Relaxed structures: Pb2HfSnO6

Hydrostatic pressure was applied to Pb2HfSnO6. The atoms and the lattice relaxed at each pressure.

Pb2HfSnO6 (P4/mmm), at 2.5 GPa, relaxed in PBE (GPAW):
{"group": "P4/mmm", "cell": {"a": 4.134, "c": 8.191}, "sites": [["Hf", "1a", 0, 0, 0], ["O", "2e", 0, 0.5, 0.5], ["O", "2f", 0, 0.5, 0], ["O", "2g", 0, 0, 0.2528], ["Pb", "2h", 0.5, 0.5, 0.2535], ["Sn", "1b", 0, 0, 0.5]]}

Pb2HfSnO6 (P4/mmm), at 5 GPa, relaxed in PBE (GPAW):
{"group": "P4/mmm", "cell": {"a": 4.114, "c": 8.154}, "sites": [["Hf", "1a", 0, 0, 0], ["O", "2e", 0, 0.5, 0.5], ["O", "2f", 0, 0.5, 0], ["O", "2g", 0, 0, 0.2529], ["Pb", "2h", 0.5, 0.5, 0.2534], ["Sn", "1b", 0, 0, 0.5]]}

Pb2HfSnO6 (P4/mmm), at 10 GPa, relaxed in PBE (GPAW):
{"group": "P4/mmm", "cell": {"a": 4.078, "c": 8.085}, "sites": [["Hf", "1a", 0, 0, 0], ["O", "2e", 0, 0.5, 0.5], ["O", "2f", 0, 0.5, 0], ["O", "2g", 0, 0, 0.2529], ["Pb", "2h", 0.5, 0.5, 0.2531], ["Sn", "1b", 0, 0, 0.5]]}
